Relaxed structures from a DFT study of Cr on Al's site in AlP (F-43m)

They can include metastable forms and reference structures, such as a clean host or a free molecule. Learned potentials proposed many of the starting structures, and made any amorphous part.

A periodic cell (Al26CrP27, charge +3), relaxed in r2SCAN:
54
Lattice="-8.2175 0 8.2175 0 8.2175 8.2175 -8.2175 8.2175 0" pbc="T T T"
Al -2.775 2.785 0.063
Al -5.449 5.457 0.055
Al -5.473 2.753 2.745
Al -2.768 0.055 2.769
Al -0.058 2.78 2.769
Al -8.168 5.456 2.768
Al -2.749 5.477 2.752
Al -5.454 8.176 2.764
P -4.107 4.105 4.11
P -6.851 6.856 4.121
P -9.571 9.572 4.124
Al -5.446 0.058 5.447
Al -8.157 2.781 5.449
Al -0.052 5.457 5.449
Al -2.771 8.174 5.449
Al -2.741 2.75 5.473
Al -10.942 5.492 5.493
Al -5.468 5.476 5.465
Al -8.208 8.211 5.507
Al -5.494 10.946 5.492
P -9.585 6.854 6.849
P -6.849 9.588 6.85
P -6.859 4.135 6.858
P -4.122 6.857 6.851
P -12.307 9.572 6.863
P -9.573 12.312 6.86
Al -5.448 2.78 8.155
Al -8.218 5.511 8.219
Al -2.77 5.454 8.162
Al -10.927 8.21 8.228
Al -5.505 8.212 8.211
Al -8.215 10.928 8.22
Cr -8.211 16.388 8.224
P -15.174 9.504 9.47
P -9.536 15.132 9.525
P -9.577 4.133 9.578
P -12.312 6.857 9.587
P -6.848 6.855 9.586
P -9.585 9.589 9.586
P -4.125 9.573 9.575
P -12.329 12.326 9.602
P -6.857 12.313 9.578
Al -5.492 5.492 10.943
Al -8.225 8.213 10.93
Al -10.942 10.947 10.942
P -9.584 6.859 12.314
P -12.327 9.62 12.326
P -6.861 9.574 12.311
P -15.05 12.328 12.324
P -9.604 12.326 12.33
P -12.326 15.053 12.326
P -12.325 12.328 15.048
P -15.12 15.136 15.123
P -9.465 9.489 15.196

A periodic cell (Al26CrP27, charge +3, atomic moments summing to 2 μB), relaxed in r2SCAN:
54
Lattice="-8.2175 0 8.2175 0 8.2175 8.2175 -8.2175 8.2175 0" pbc="T T T"
Al -2.735 2.749 0.037
Al -5.465 5.472 0.024
Al -0.035 2.749 2.742
Al -5.47 2.764 2.746
Al -8.198 5.473 2.75
Al -2.756 0.02 2.755
P -4.108 4.125 4.11
P -6.854 6.849 4.106
P -9.6 9.584 4.114
Al -5.462 0.02 5.463
Al -8.183 2.748 5.48
Al -2.745 2.758 5.472
Al -5.479 5.509 5.477
Al -0.023 5.472 5.468
Al -8.23 8.239 5.478
Al -5.481 10.963 5.482
P -6.843 4.122 6.842
P -9.593 6.829 6.843
P -12.319 9.584 6.834
P -9.588 12.312 6.845
P -4.109 6.851 6.85
P -6.853 9.568 6.852
Al -5.477 2.749 8.18
Al -8.216 5.5 8.219
Al -2.752 5.471 8.19
Al -10.957 8.239 8.205
Al -5.478 8.24 8.23
Al -8.219 10.971 8.217
Cr -8.21 16.394 8.225
P -15.101 9.572 9.549
P -9.59 4.123 9.594
P -12.327 6.849 9.585
P -6.841 6.83 9.594
P -9.584 9.567 9.582
P -4.116 9.586 9.6
P -12.326 12.305 9.582
P -6.849 12.312 9.589
P -9.581 15.078 9.574
Al -10.956 5.509 10.959
Al -13.697 8.229 10.956
Al -8.204 8.24 10.957
Al -10.953 10.963 10.954
Al -13.696 13.688 10.957
P -9.581 6.851 12.327
P -12.323 9.578 12.33
P -6.835 9.586 12.32
P -15.068 12.306 12.327
P -9.584 12.303 12.329
P -12.327 15.041 12.326
Al -10.949 8.227 13.702
Al -10.956 13.691 13.696
P -9.543 9.563 15.112
P -12.324 12.302 15.071
P -15.074 15.078 15.077

A periodic cell (Al26CrP27, charge +1, atomic moments summing to 1.9 μB), relaxed in r2SCAN:
54
Lattice="-8.2175 0 8.2175 0 8.2175 8.2175 -8.2175 8.2175 0" pbc="T T T"
Al -2.737 2.743 0.037
Al -5.455 5.462 0.033
Al -0.036 2.747 2.74
Al -5.476 2.751 2.743
Al -2.744 5.484 2.745
Al -5.47 8.201 2.745
Al -2.756 0.043 2.754
Al -8.189 5.462 2.761
P -4.11 4.119 4.109
P -6.85 6.86 4.114
P -9.585 9.592 4.121
Al -5.461 0.043 5.462
Al -8.185 2.742 5.481
Al -2.74 2.751 5.474
Al -10.946 5.476 5.489
Al -5.476 5.485 5.472
Al -0.031 5.463 5.458
Al -8.217 8.218 5.489
Al -2.741 8.201 5.476
Al -5.479 10.949 5.482
P -6.847 4.128 6.846
P -9.587 6.853 6.849
P -4.12 6.859 6.847
P -12.311 9.593 6.847
P -6.848 9.592 6.847
P -9.584 12.323 6.851
Al -5.475 2.746 8.18
Al -8.216 5.49 8.216
Al -2.761 5.465 8.182
Al -10.946 8.22 8.218
Al -5.49 8.219 8.218
Al -8.216 10.948 8.217
Cr -8.211 16.385 8.225
P -15.102 9.566 9.548
P -9.587 4.131 9.588
P -12.316 6.858 9.586
P -6.85 6.853 9.587
P -9.586 9.593 9.587
P -4.124 9.593 9.586
P -12.33 12.319 9.592
P -6.852 12.324 9.585
P -9.586 15.077 9.582
Al -5.487 5.479 10.947
Al -8.217 8.22 10.947
Al -10.954 10.947 10.957
P -9.585 6.859 12.319
P -12.326 9.593 12.329
P -6.849 9.594 12.315
P -15.06 12.319 12.321
P -9.591 12.317 12.333
P -12.325 15.054 12.327
P -9.543 9.556 15.113
P -12.318 12.318 15.063
P -15.068 15.077 15.07

A periodic cell (Al26CrP27, charge -1, atomic moments summing to 3.1 μB), relaxed in r2SCAN:
54
Lattice="-8.2175 0 8.2175 0 8.2175 8.2175 -8.2175 8.2175 0" pbc="T T T"
Cr -8.213 8.22 0.006
P -4.109 4.111 4.108
P -6.845 6.849 4.101
P -9.581 9.594 4.096
Al -5.476 5.487 5.48
Al -8.214 8.218 5.467
Al -10.964 10.94 5.474
Al -8.214 13.686 5.481
P -6.846 4.122 6.847
P -4.094 6.85 6.846
P -9.589 6.861 6.848
P -6.842 9.588 6.844
P -9.594 12.309 6.84
P -12.344 9.591 6.853
Al -8.216 5.485 8.219
Al -10.972 8.218 8.222
Al -5.462 8.217 8.214
Al -13.712 10.962 8.243
Al -8.217 10.952 8.218
Al -10.946 13.688 8.223
Al -5.489 13.688 8.211
P -9.588 4.122 9.588
P -12.342 6.851 9.588
P -6.844 6.862 9.589
P -15.043 9.624 9.62
P -9.593 9.588 9.591
P -4.091 9.591 9.582
P -12.326 12.333 9.588
P -6.842 12.31 9.594
P -9.573 15.017 9.58
Al -13.709 8.247 10.948
Al -16.41 10.967 10.946
Al -10.928 16.418 10.933
Al -10.96 5.487 10.954
Al -8.22 8.217 10.969
Al -5.471 10.941 10.96
Al -10.965 10.959 10.967
Al -13.692 13.696 10.959
Al -8.222 13.686 10.954
P -9.591 6.848 12.333
P -12.324 9.583 12.328
P -6.853 9.594 12.338
P -15.061 12.334 12.326
P -9.589 12.333 12.329
P -12.325 15.077 12.328
Al -10.939 8.246 13.708
Al -13.685 10.959 13.689
Al -8.242 10.963 13.71
Al -10.958 13.694 13.696
Al -13.725 16.418 13.721
P -9.605 9.619 15.039
P -12.324 12.332 15.066
P -15.082 15.017 15.071
Al -10.938 10.96 16.409

A periodic cell (Al26CrP27, charge -3, atomic moments summing to 2.8 μB), relaxed in r2SCAN:
54
Lattice="-8.2175 0 8.2175 0 8.2175 8.2175 -8.2175 8.2175 0" pbc="T T T"
P -4.109 4.109 4.111
P -6.838 6.847 4.101
P -9.574 9.595 4.102
Al -10.955 5.489 5.479
Al -5.476 5.479 5.489
Al -8.207 8.207 5.472
Al -10.967 10.934 5.476
Al -8.21 13.675 5.486
P -4.087 6.849 6.842
P -6.835 9.592 6.843
P -9.594 12.301 6.837
P -6.851 4.122 6.853
P -9.59 6.867 6.851
P -12.346 9.591 6.857
Cr -8.211 0.021 8.208
Al -8.216 5.494 8.22
Al -10.975 8.213 8.228
Al -5.457 8.208 8.212
Al -8.215 10.95 8.218
Al -10.932 13.686 8.227
Al -5.499 13.677 8.206
Al -13.714 10.954 8.25
P -9.585 4.125 9.583
P -12.348 6.847 9.588
P -6.846 6.869 9.589
P -15.051 9.621 9.621
P -9.595 9.593 9.592
P -4.091 9.594 9.581
P -12.326 12.346 9.594
P -6.842 12.304 9.599
P -9.551 15.035 9.568
Al -10.961 5.477 10.949
Al -13.712 8.252 10.944
Al -16.408 10.961 10.945
Al -8.226 13.687 10.948
Al -10.917 16.411 10.93
Al -5.477 5.489 10.958
Al -8.228 8.212 10.969
Al -5.468 10.937 10.963
Al -10.965 10.955 10.967
P -9.596 6.843 12.335
P -12.328 9.586 12.325
P -6.857 9.592 12.336
P -15.056 12.34 12.322
P -9.593 12.344 12.329
P -12.325 15.08 12.325
Al -10.939 8.253 13.704
Al -13.683 10.959 13.69
Al -8.246 10.954 13.711
Al -13.733 16.408 13.727
P -9.613 9.622 15.035
P -12.32 12.343 15.059
P -15.095 15.016 15.077
Al -10.939 10.958 16.407

A periodic cell (Al26CrP27, charge -3, atomic moments summing to 3.3 μB), relaxed in r2SCAN:
54
Lattice="-8.2175 0 8.2175 0 8.2175 8.2175 -8.2175 8.2175 0" pbc="T T T"
P -4.109 4.115 4.109
P -6.845 6.852 4.096
P -9.587 9.594 4.101
Al -5.487 5.483 5.484
Al -8.21 8.214 5.467
Al -10.951 10.947 5.482
P -6.844 4.108 6.845
P -4.097 6.85 6.845
P -12.336 9.593 6.848
P -6.842 9.6 6.841
P -9.591 12.335 6.845
P -9.584 6.862 6.853
Cr -8.217 0.011 8.221
Al -8.217 5.464 8.218
Al -10.966 8.215 8.226
Al -5.468 8.214 8.21
Al -8.217 10.961 8.218
Al -10.935 13.706 8.25
Al -13.717 10.938 8.256
P -9.588 4.108 9.592
P -12.339 6.851 9.59
P -6.851 6.862 9.583
P -15.038 9.616 9.614
P -9.592 9.6 9.594
P -4.099 9.592 9.587
P -12.33 12.334 9.582
P -6.845 12.336 9.588
P -9.605 15.038 9.607
Al -13.717 8.252 10.938
Al -16.395 10.937 10.937
Al -8.249 13.707 10.938
Al -10.934 16.398 10.938
Al -10.948 5.482 10.95
Al -8.225 8.213 10.97
Al -5.484 10.947 10.952
Al -10.965 10.961 10.973
Al -13.697 13.687 10.956
P -9.59 6.85 12.338
P -12.325 9.581 12.328
P -6.847 9.593 12.334
P -15.07 12.337 12.319
P -9.579 12.334 12.335
P -12.326 15.071 12.327
Al -10.932 8.251 13.717
Al -8.255 10.935 13.719
Al -13.685 10.961 13.682
Al -16.403 13.706 13.716
Al -10.954 13.685 13.698
Al -13.718 16.398 13.717
P -9.611 9.613 15.041
P -15.049 15.039 15.047
P -12.321 12.332 15.072
Al -10.931 10.936 16.398
Al -13.717 13.707 16.402

A periodic cell (Al26CrP27, charge -2, atomic moments summing to 3.5 μB), relaxed in r2SCAN:
54
Lattice="-8.2175 0 8.2175 0 8.2175 8.2175 -8.2175 8.2175 0" pbc="T T T"
P -4.109 4.117 4.108
P -6.85 6.852 4.1
P -9.593 9.596 4.1
Al -5.484 5.489 5.483
Al -8.219 8.221 5.465
Al -10.952 10.958 5.483
P -6.843 4.104 6.844
P -9.588 6.85 6.847
P -12.335 9.596 6.841
P -6.844 9.595 6.845
P -9.589 12.342 6.846
P -4.101 6.851 6.851
Al -8.217 5.463 8.218
Al -10.97 8.221 8.215
Al -5.464 8.221 8.22
Al -8.218 10.971 8.218
Cr -8.216 16.421 8.222
Al -13.717 10.934 8.254
Al -10.94 13.713 8.254
P -9.591 4.103 9.592
P -6.847 6.849 9.588
P -12.335 6.853 9.584
P -15.045 9.607 9.608
P -9.591 9.595 9.591
P -4.099 9.595 9.593
P -12.331 12.327 9.579
P -6.847 12.342 9.588
P -9.616 15.04 9.617
Al -13.717 8.255 10.935
Al -16.398 10.934 10.935
Al -8.254 13.713 10.941
Al -10.941 16.401 10.943
Al -10.952 5.489 10.951
Al -8.215 8.22 10.97
Al -10.969 10.965 10.973
Al -5.483 10.957 10.95
Al -13.689 13.683 10.964
P -9.585 6.851 12.334
P -12.324 9.574 12.328
P -6.842 9.595 12.335
P -15.073 12.327 12.322
P -9.576 12.325 12.334
P -12.326 15.07 12.327
Al -10.932 8.254 13.721
Al -8.253 10.931 13.721
Al -13.68 10.964 13.683
Al -16.398 13.714 13.713
Al -10.962 13.681 13.69
Al -13.711 16.402 13.711
P -9.603 9.603 15.048
P -15.037 15.042 15.037
P -12.319 12.325 15.076
Al -10.931 10.932 16.398
Al -13.712 13.713 16.399

A periodic cell (Al63CrP64, charge +1, atomic moments summing to 1.9 μB), relaxed in r2SCAN:
128
Lattice="-10.9567 0 10.9567 0 10.9567 10.9567 -10.9567 10.9567 0" pbc="T T T"
Al -2.742 2.743 0.029
Al -5.478 5.476 0.012
Al -8.207 8.207 0.028
Al -2.749 0.03 2.748
Al -5.485 2.744 2.745
Al -0.028 2.744 2.743
Al -8.213 5.474 2.745
Al -2.744 5.485 2.745
Al -5.473 8.213 2.744
Al -8.212 10.933 2.744
Al -10.931 8.207 2.75
P -4.11 4.111 4.109
P -6.848 6.85 4.109
P -9.589 9.59 4.117
P -12.325 12.326 4.119
Al -5.479 0.011 5.478
Al -8.213 2.745 5.473
Al -2.745 2.745 5.483
Al -10.947 5.475 5.48
Al -5.479 5.48 5.478
Al -0.011 5.476 5.477
Al -13.694 8.216 5.484
Al -8.214 8.214 5.484
Al -2.744 8.213 5.473
Al -5.478 10.948 5.478
Al -10.956 10.956 5.494
Al -8.219 13.691 5.479
P -6.849 4.111 6.847
P -4.11 6.85 6.847
P -15.063 12.326 6.849
P -12.328 15.064 6.85
P -9.589 6.852 6.85
P -12.329 9.586 6.85
P -6.852 9.589 6.85
P -9.586 12.329 6.85
Al -8.209 0.03 8.208
Al -10.93 2.742 8.216
Al -5.473 2.745 8.211
Al -13.692 5.477 8.222
Al -8.213 5.485 8.212
Al -2.745 5.474 8.211
Al -16.429 8.216 8.22
Al -10.956 8.22 8.221
Al -5.485 8.214 8.212
Al -0.027 8.208 8.207
Al -2.743 10.933 8.214
Al -13.694 10.958 8.22
Al -8.221 10.955 8.22
Al -10.959 13.693 8.219
Al -5.478 13.691 8.22
Al -8.218 16.427 8.218
P -9.589 4.12 9.588
P -12.329 6.851 9.585
P -6.851 6.852 9.588
P -15.063 9.586 9.585
P -9.589 9.589 9.588
P -4.119 9.59 9.587
P -17.793 12.326 9.588
P -12.327 12.327 9.587
P -6.852 12.329 9.585
P -15.063 15.064 9.585
P -9.586 15.063 9.585
P -12.325 17.795 9.588
Al -8.214 2.743 10.927
Al -5.479 5.476 10.944
Al -2.751 8.207 10.928
Al -10.957 5.494 10.956
Al -13.693 8.221 10.958
Al -8.222 8.221 10.956
Al -16.419 10.956 10.957
Al -10.957 10.958 10.956
Al -5.495 10.956 10.956
Al -13.694 13.693 10.955
Al -8.221 13.693 10.958
Al -10.957 16.418 10.957
Cr -10.955 21.89 10.96
P -12.325 4.121 12.325
P -15.063 6.852 12.325
P -9.586 6.851 12.328
P -17.796 9.589 12.326
P -12.326 9.589 12.325
P -6.851 9.586 12.328
P -20.575 12.298 12.294
P -15.063 12.329 12.328
P -9.588 12.327 12.326
P -4.121 12.326 12.325
P -17.811 15.059 12.325
P -12.329 15.063 12.328
P -6.852 15.063 12.328
P -15.062 17.807 12.328
P -9.59 17.796 12.325
P -12.311 20.562 12.308
Al -8.221 5.478 13.692
Al -10.958 8.221 13.692
Al -5.485 8.216 13.693
Al -13.693 10.956 13.693
Al -8.221 10.957 13.693
Al -16.434 13.691 13.694
Al -10.956 13.693 13.694
Al -13.696 16.427 13.696
P -12.325 6.852 15.063
P -15.063 9.588 15.062
P -9.586 9.586 15.063
P -17.811 12.324 15.06
P -12.329 12.329 15.063
P -6.851 12.326 15.063
P -20.545 15.059 15.059
P -15.067 15.061 15.068
P -9.587 15.063 15.063
P -17.806 17.801 15.065
P -12.329 17.806 15.062
P -15.062 20.54 15.062
Al -8.22 8.216 16.429
Al -10.957 10.956 16.42
Al -13.694 13.691 16.436
Al -16.435 16.432 16.435
P -12.326 9.59 17.796
P -15.06 12.323 17.811
P -9.589 12.326 17.794
P -17.803 15.062 17.803
P -12.325 15.058 17.812
P -20.542 17.807 17.808
P -15.065 17.8 17.806
P -17.808 20.54 17.809
P -15.059 15.058 20.546
P -17.808 17.806 20.542
P -12.293 12.294 20.58
P -20.562 20.563 20.562

A periodic cell (Al63CrP64, charge -1, atomic moments summing to 3.1 μB), relaxed in r2SCAN:
128
Lattice="-10.9567 0 10.9567 0 10.9567 10.9567 -10.9567 10.9567 0" pbc="T T T"
P -4.107 4.107 4.106
P -6.848 6.846 4.108
P -9.584 9.584 4.102
P -12.319 12.33 4.096
Al -5.479 5.474 5.478
Al -8.22 8.222 5.474
Al -10.954 10.955 5.462
Al -13.692 13.684 5.468
P -6.851 4.107 6.849
P -9.588 6.848 6.844
P -4.11 6.846 6.847
P -12.326 9.591 6.843
P -6.842 9.587 6.844
P -15.071 12.324 6.845
P -9.586 12.324 6.843
P -12.327 15.06 6.839
Al -8.222 5.478 8.222
Al -10.958 8.219 8.213
Al -5.471 8.223 8.222
Al -13.7 10.954 8.215
Al -8.212 10.957 8.213
Al -16.45 13.683 8.223
Al -10.955 13.694 8.212
Al -13.7 16.422 8.215
Al -10.953 19.166 8.222
P -9.588 4.114 9.586
P -6.843 6.849 9.587
P -12.327 6.854 9.587
P -15.073 9.592 9.588
P -9.586 9.589 9.585
P -4.096 9.585 9.584
P -17.826 12.327 9.594
P -12.329 12.326 9.585
P -6.841 12.324 9.586
P -15.075 15.059 9.586
P -9.587 15.063 9.585
P -12.333 17.786 9.578
Al -8.237 19.172 10.949
Cr -10.962 0.035 10.958
Al -10.957 5.476 10.956
Al -13.702 8.219 10.955
Al -8.212 8.219 10.957
Al -16.455 10.955 10.959
Al -10.957 10.957 10.956
Al -5.459 10.955 10.953
Al -19.191 13.701 10.984
Al -13.702 13.693 10.959
Al -8.212 13.693 10.953
Al -16.434 16.435 10.963
Al -10.957 16.435 10.956
Al -13.679 19.171 10.962
P -12.326 4.114 12.327
P -15.071 6.849 12.325
P -9.587 6.854 12.325
P -17.819 9.586 12.327
P -12.328 9.589 12.327
P -6.841 9.592 12.324
P -15.073 12.324 12.326
P -9.586 12.327 12.327
P -4.089 12.327 12.318
P -17.798 15.077 12.327
P -12.328 15.063 12.326
P -6.839 15.059 12.326
P -15.066 17.801 12.321
P -9.582 17.787 12.333
P -12.301 20.495 12.314
P -20.514 12.369 12.369
Al -13.693 5.478 13.69
Al -16.444 8.223 13.689
Al -10.956 8.218 13.7
Al -19.187 10.981 13.688
Al -13.702 10.957 13.699
Al -8.214 10.954 13.697
Al -21.888 13.707 13.69
Al -16.443 13.697 13.7
Al -10.96 13.694 13.7
Al -5.465 13.683 13.688
Al -19.172 16.438 13.698
Al -13.698 16.437 13.697
Al -8.215 16.422 13.697
Al -16.427 19.172 13.692
Al -10.96 19.165 13.69
Al -13.655 21.893 13.66
P -12.327 6.848 15.067
P -15.073 9.587 15.067
P -9.588 9.591 15.069
P -17.799 12.324 15.072
P -12.328 12.324 15.07
P -6.843 12.324 15.067
P -20.541 15.081 15.076
P -15.067 15.066 15.066
P -9.588 15.06 15.072
P -17.802 17.813 15.066
P -12.324 17.798 15.07
P -15.055 20.549 15.055
Al -13.695 8.222 16.437
Al -16.435 10.969 16.435
Al -10.96 10.954 16.45
Al -19.17 13.697 16.429
Al -13.7 13.697 16.441
Al -8.222 13.684 16.443
Al -21.908 16.436 16.436
Al -16.435 16.437 16.435
Al -10.963 16.435 16.433
Al -19.177 19.172 16.441
Al -13.693 19.172 16.428
Al -16.436 21.902 16.435
P -12.33 9.583 17.809
P -15.071 12.324 17.797
P -9.595 12.329 17.816
P -17.803 15.066 17.805
P -12.329 15.081 17.794
P -20.547 17.798 17.799
P -15.068 17.812 17.803
P -17.816 20.549 17.814
Al -13.684 10.98 19.18
Al -16.427 13.696 19.17
Al -10.982 13.706 19.179
Al -19.173 16.437 19.172
Al -13.699 16.437 19.171
Al -16.444 19.172 19.177
Al -19.217 21.892 19.209
P -12.359 12.37 20.499
P -15.073 15.077 20.542
P -17.806 17.801 20.548
P -20.574 20.497 20.556
Al -13.68 13.702 21.885
Al -16.437 16.436 21.906

A periodic cell (Al63CrP64, atomic moments summing to 2.6 μB), relaxed in r2SCAN:
128
Lattice="-10.9567 0 10.9567 0 10.9567 10.9567 -10.9567 10.9567 0" pbc="T T T"
Al -5.482 5.482 0
Al -2.731 0.007 2.731
Al -8.219 5.483 2.739
Al -2.733 5.456 2.734
Al -10.944 8.238 2.739
Al -5.468 8.205 2.74
Al -10.941 13.675 2.739
Al -8.172 10.94 2.786
P -4.11 4.099 4.11
P -6.845 6.846 4.112
P -9.576 9.585 4.127
P -12.322 12.324 4.111
Al -5.479 0.01 5.478
Al -10.958 5.482 5.475
Al -5.478 5.472 5.479
Al 0.001 5.48 5.48
Al -13.69 8.22 5.481
Al -8.217 8.205 5.49
Al -2.737 8.207 5.471
Al -5.48 10.944 5.477
Al -10.952 10.956 5.485
Al -13.689 13.694 5.481
Al -8.211 13.694 5.483
P -6.847 4.099 6.847
P -4.111 6.847 6.846
P -9.587 6.836 6.857
P -12.322 9.589 6.855
P -6.849 9.58 6.85
P -15.062 12.33 6.852
P -9.586 12.329 6.853
P -12.326 15.07 6.852
Al -8.226 0.006 8.225
Al -8.223 5.456 8.223
Al -2.736 5.485 8.22
Al -16.434 8.22 8.225
Al -10.957 8.209 8.222
Al -5.485 8.207 8.219
Al -2.786 10.948 8.169
Al -13.692 10.958 8.222
Al -8.216 10.954 8.218
Al -16.434 13.694 8.224
Al -10.955 13.699 8.221
Al -8.223 16.446 8.224
P -9.592 4.079 9.589
P -12.324 6.836 9.59
P -6.857 6.838 9.585
P -15.06 9.589 9.592
P -9.588 9.585 9.587
P -4.121 9.588 9.577
P -17.804 12.324 9.592
P -12.324 12.33 9.59
P -6.851 12.33 9.585
P -15.062 15.07 9.587
P -9.59 15.074 9.59
P -12.327 17.818 9.587
Al -2.732 8.245 10.949
Cr -10.968 0.093 10.953
Al -10.957 5.455 10.956
Al -5.477 5.48 10.957
Al -19.179 8.241 10.968
Al -13.692 8.209 10.957
Al -8.222 8.21 10.956
Al -16.431 10.955 10.961
Al -10.957 10.954 10.957
Al -5.483 10.957 10.952
Al -19.176 13.675 10.973
Al -13.693 13.699 10.959
Al -8.219 13.699 10.955
Al -10.957 16.448 10.957
P -12.324 4.079 12.321
P -15.056 6.837 12.328
P -9.592 6.838 12.321
P -17.788 9.585 12.337
P -12.327 9.585 12.326
P -6.855 9.59 12.32
P -15.062 12.329 12.327
P -9.59 12.331 12.323
P -4.109 12.326 12.32
P -17.802 15.064 12.331
P -12.324 15.074 12.323
P -6.851 15.07 12.326
P -15.059 17.818 12.321
P -9.585 17.814 12.328
P -12.29 20.574 12.305
P -20.489 12.273 12.383
Al -8.217 5.478 13.697
Al -10.958 8.21 13.692
Al -5.482 8.222 13.689
Al -13.697 10.954 13.697
Al -8.222 10.959 13.692
Al -16.431 13.693 13.703
Al -10.959 13.7 13.694
Al -5.48 13.694 13.689
Al -13.69 16.446 13.692
P -12.327 6.838 15.057
P -15.064 9.58 15.065
P -9.593 9.59 15.058
P -17.783 12.33 15.089
P -12.33 12.331 15.062
P -6.852 12.331 15.061
P -20.54 15.064 15.069
P -15.062 15.077 15.059
P -9.588 15.069 15.063
P -17.803 17.809 15.066
P -12.32 17.818 15.059
P -15.064 20.544 15.064
Al -8.225 8.221 16.43
Al -10.962 10.957 16.429
Al -13.704 13.696 16.43
Al -8.225 13.693 16.434
Al -16.436 16.436 16.435
P -12.335 9.588 17.791
P -15.093 12.332 17.777
P -9.594 12.325 17.804
P -17.811 15.077 17.81
P -12.333 15.071 17.795
P -20.55 17.818 17.811
P -15.069 17.811 17.802
P -17.807 20.543 17.805
Al -10.964 8.244 19.181
Al -16.44 13.696 19.167
Al -10.979 13.683 19.167
Al -13.7 16.434 19.171
P -12.39 12.294 20.475
P -15.075 15.07 20.539
P -17.813 17.818 20.551
P -20.571 20.578 20.579
Al -13.7 13.68 21.891

A periodic cell (Al26CrP27, atomic moments summing to 2.6 μB), relaxed in r2SCAN:
54
Lattice="-8.2175 0 8.2175 0 8.2175 8.2175 -8.2175 8.2175 0" pbc="T T T"
Al -2.738 0.019 2.739
Al -8.213 5.491 2.743
Al -2.732 5.454 2.734
Al -8.21 10.934 2.741
Al -5.448 8.197 2.769
P -4.106 4.096 4.111
P -6.843 6.843 4.125
P -9.585 9.586 4.121
Al -2.767 8.204 5.448
Al -5.479 0.02 5.479
Al -10.956 5.479 5.478
Al -5.482 5.455 5.484
Al -8.215 8.211 5.488
Al -10.946 10.962 5.487
Al -5.481 10.959 5.48
P -4.123 6.844 6.84
P -12.313 9.587 6.848
P -6.852 4.083 6.85
P -9.583 6.839 6.852
P -6.85 9.593 6.852
P -9.582 12.345 6.851
Cr -8.221 0.054 8.218
Al -13.694 5.493 8.222
Al -8.216 5.458 8.217
Al -2.738 5.496 8.212
Al -10.948 8.211 8.219
Al -5.484 8.212 8.216
Al -13.694 10.932 8.223
Al -2.744 10.938 8.202
Al -8.216 10.966 8.219
P -9.583 4.083 9.581
P -12.309 6.842 9.593
P -6.851 6.84 9.581
P -15.024 9.539 9.629
P -9.584 9.592 9.584
P -4.118 9.589 9.585
P -12.327 12.331 9.584
P -6.849 12.343 9.586
P -9.569 15.091 9.579
Al -8.216 8.212 10.948
Al -5.483 10.962 10.95
Al -5.478 5.478 10.954
Al -10.954 10.959 10.953
P -9.592 6.845 12.309
P -12.328 9.601 12.323
P -6.849 9.589 12.315
P -15.067 12.333 12.324
P -9.588 12.333 12.324
P -12.328 15.07 12.325
Al -8.221 5.496 13.695
Al -8.231 10.939 13.688
P -9.634 9.557 15.014
P -12.329 12.334 15.063
P -15.076 15.094 15.084

A periodic cell (Al26CrP27, charge +1, net moment 2 μB), relaxed in HSE06:
54
Lattice="-8.2175 0 8.2175 0 8.2175 8.2175 -8.2175 8.2175 0" pbc="T T T"
Al -2.736 2.741 0.03
Al -5.454 5.463 0.029
Al -5.478 2.748 2.742
Al -0.028 2.745 2.738
Al -5.474 8.211 2.746
Al -2.757 0.045 2.756
Al -8.193 5.462 2.761
P -4.107 4.117 4.107
P -6.847 6.856 4.109
P -9.585 9.596 4.117
Al -5.461 0.045 5.461
Al -8.19 2.74 5.484
Al -2.741 2.747 5.477
Al -10.947 5.479 5.488
Al -5.475 5.483 5.473
Al -0.028 5.465 5.457
Al -8.216 8.219 5.483
Al -2.74 8.211 5.48
Al -5.48 10.946 5.483
P -6.849 4.127 6.845
P -9.583 6.854 6.848
P -4.113 6.857 6.844
P -9.585 12.327 6.848
P -12.315 9.594 6.851
P -6.851 9.591 6.851
Al -5.479 2.747 8.183
Al -8.218 5.487 8.22
Al -2.761 5.463 8.185
Al -10.948 8.216 8.219
Al -5.484 8.219 8.216
Al -8.218 10.953 8.219
Cr -8.21 16.374 8.224
P -15.099 9.569 9.549
P -9.589 4.123 9.589
P -12.325 6.86 9.591
P -6.848 6.854 9.585
P -9.585 9.589 9.585
P -4.12 9.596 9.586
P -12.332 12.32 9.592
P -6.849 12.329 9.586
P -9.597 15.071 9.591
Al -5.487 5.48 10.949
Al -10.959 5.485 10.96
Al -8.218 8.216 10.95
Al -10.95 10.949 10.954
P -9.591 6.86 12.325
P -12.322 9.595 12.327
P -6.852 9.594 12.317
P -15.06 12.32 12.322
P -9.59 12.319 12.336
P -12.326 15.058 12.327
P -9.545 9.559 15.111
P -12.319 12.318 15.061
P -15.056 15.071 15.059

A periodic cell (Al26CrP27, charge -1, net moment 4 μB), relaxed in HSE06:
54
Lattice="-8.2175 0 8.2175 0 8.2175 8.2175 -8.2175 8.2175 0" pbc="T T T"
P -4.11 4.108 4.108
P -6.845 6.852 4.101
P -9.586 9.59 4.095
Al -5.478 5.486 5.48
Al -8.216 8.218 5.468
Al -10.961 10.941 5.478
Al -8.211 13.688 5.48
P -6.846 4.117 6.846
P -9.591 6.856 6.846
P -4.097 6.851 6.846
P -6.841 9.588 6.844
P -9.593 12.317 6.843
P -12.346 9.591 6.85
Al -8.217 5.48 8.218
Cr -16.429 8.222 8.223
Al -10.971 8.218 8.218
Al -5.463 8.217 8.218
Al -13.709 10.963 8.245
Al -8.217 10.953 8.218
Al -10.948 13.692 8.228
Al -5.487 13.692 8.206
P -9.589 4.118 9.589
P -12.339 6.852 9.589
P -6.843 6.855 9.59
P -15.033 9.636 9.629
P -9.593 9.588 9.591
P -4.089 9.591 9.585
P -12.324 12.333 9.585
P -6.843 12.318 9.591
P -9.574 15.013 9.582
Al -13.708 8.248 10.948
Al -16.411 10.965 10.949
Al -10.925 16.408 10.928
Al -10.958 5.487 10.955
Al -8.217 8.218 10.967
Al -5.476 10.941 10.957
Al -10.965 10.96 10.968
Al -13.688 13.694 10.963
Al -8.225 13.688 10.955
P -9.59 6.851 12.333
P -12.324 9.58 12.328
P -6.85 9.59 12.341
P -15.066 12.333 12.326
P -9.585 12.332 12.328
P -12.325 15.085 12.327
Al -10.941 8.248 13.708
Al -13.685 10.96 13.688
Al -8.242 10.962 13.706
Al -10.962 13.692 13.692
Al -13.727 16.407 13.724
P -9.614 9.631 15.03
P -12.325 12.332 15.07
P -15.08 15.012 15.068
Al -10.94 10.96 16.408
